Relaxed structures: HfZr

One point defect at a time was put into HfZr: Zr vacancy; Hf-on-Zr antisite; Hf vacancy. The perfect cell has 36 atoms. Its lattice was held, and the atoms relaxed.

A neutral Zr vacancy in HfZr (P-6m2), 36-atom cell, relaxed in PBEsol (GPAW):
{"group": "P-6m2", "cell": {"a": 9.521, "c": 10.111}, "sites": [["Hf", "6n", 0.1102, 0.2204, 0.2485], ["Hf", "6n", 0.1104, 0.5552, 0.2481], ["Hf", "6n", 0.4423, 0.2212, 0.2514], ["Zr", "1b", 0, 0, 0.5], ["Zr", "1c", "1/3", "2/3", 0], ["Zr", "1d", "1/3", "2/3", 0.5], ["Zr", "1e", "2/3", "1/3", 0], ["Zr", "1f", "2/3", "1/3", 0.5], ["Zr", "6l", 0.3325, 0.0044, 0], ["Zr", "6m", 0.0026, 0.3328, 0.5]]}

A neutral Hf-on-Zr antisite in HfZr (P-6m2), 36-atom cell, relaxed in PBEsol (GPAW):
{"group": "P-6m2", "cell": {"a": 9.521, "c": 10.111}, "sites": [["Hf", "1a", 0, 0, 0], ["Hf", "6n", 0.1108, 0.2216, 0.2493], ["Hf", "6n", 0.111, 0.5555, 0.2499], ["Hf", "6n", 0.4447, 0.2223, 0.2501], ["Zr", "1b", 0, 0, 0.5], ["Zr", "1c", "1/3", "2/3", 0], ["Zr", "1d", "1/3", "2/3", 0.5], ["Zr", "1e", "2/3", "1/3", 0], ["Zr", "1f", "2/3", "1/3", 0.5], ["Zr", "6l", 0.3326, 0.0002, 0], ["Zr", "6m", 0.0002, 0.3333, 0.5]]}

A neutral Hf vacancy in HfZr (P-6m2), 36-atom cell, relaxed in PBEsol (GPAW):
{"group": "P-6m2", "cell": {"a": 9.521, "c": 10.111}, "sites": [["Hf", "1b", 0, 0, 0.5], ["Hf", "1c", "1/3", "2/3", 0], ["Hf", "1d", "1/3", "2/3", 0.5], ["Hf", "1e", "2/3", "1/3", 0], ["Hf", "1f", "2/3", "1/3", 0.5], ["Hf", "6l", 0.0036, 0.3351, 0], ["Hf", "6m", 0.3327, 0.0018, 0.5], ["Zr", "6n", 0.2208, 0.1104, 0.2476], ["Zr", "6n", 0.2213, 0.4426, 0.2513], ["Zr", "6n", 0.5551, 0.1101, 0.2488]]}
